V5W3 (Cmmm)

The starting structure is a calculated one from the Alexandria database (agm005534781).

Structure relaxed by r2SCAN in our DFT code. Relaxed separately: the hybrid HSE06 (our DFT code), the machine-learned potential MACE-MPA-0 and the hybrid HISS (our DFT code).

Computing times, on virtual CPUs of a shared AMD EPYC server
Method | k-points | One run
r2SCAN (our DFT code) | 6×6×12 | 48 s on 1 CPU
r2SCAN (VASP) | 6×6×12 | not given
rMS-RPBEl (VASP) | 6×6×12 | not given
r2SCAN+SOC (our DFT code) | 6×6×12 | 68 s on 2 CPUs
HSE06 (our DFT code) | 5×5×10 | 52 s on 4 CPUs
HISS (our DFT code) | 5×5×10 | 72 s on 4 CPUs
MACE-MPA-0 | n/a | under 1 s on 1 CPU
PBEsol+DMFT (w2dynamics) | 12×6×6 | not given
One run is the wall time to compute the 8-atom cell from scratch, at fixed geometry with those k-points, plus any analysis of its bands, orbitals and charges, which differs between methods. DMFT's k-points and times are for primitive cells, which can have fewer atoms, and one run covers its bands and all the iterations of its loop.

HSE06 tends to make a metal's bands too wide and its moments too large, so a GGA is often nearer to measurement. HISS tends to make a metal's bands too wide and its moments too large, so a GGA is often nearer to measurement. HISS is a doubly range-separated hybrid on PBE, with exact exchange only at middle range. The density of states is a broadened average over interpolated bands, and can be 20% or more from the value at the Fermi level itself.

{"space_group": "Cmmm (No. 65)", "abc_angstrom": [8.46, 8.8, 3.063], "angles": [90, 90, 90], "sites": [["V", "2a", 0, 0, 0], ["V", "4e", 0.25, 0.25, 0], ["V", "4h", 0.2499, 0, 0.5], ["W", "2b", 0, 0.5, 0], ["W", "4j", 0, 0.245, 0.5]]}

At 0 K, PBEsol in our DFT code finds no imaginary vibration at the zone centre.

Property | r2SCAN | HSE06 | MACE-MPA-0 | HISS
Formation energy (eV/atom) | −0.055 | −0.061 | −0.065 | n/a
Volume per atom (Å³) | 14.25 | 14.11 | 14.56 | 14.05
Bulk modulus (GPa) | 239 | 250 | 253 | 256
Density of states within 0.4 eV of E_F (states/eV per atom) | 1.10 | 0.84 | n/a | 0.75
Shear modulus (GPa) | 70 | 66 | 76 | 72
Debye temperature from elasticity (K) | 338 | 329 | 353 | 343

It has no band gap in r2SCAN, and the states at the Fermi level are mainly V d. It has none in HSE06 or HISS either. Dynamical mean-field theory (PBEsol+DMFT in w2dynamics; U = 4.9 eV and J = 0.64 eV on V d) describes the paramagnet at 600 K. Such results depend on U and J. The paramagnet is a Fermi liquid. It has a mass enhancement of 1.2 and no large unscreened d moment.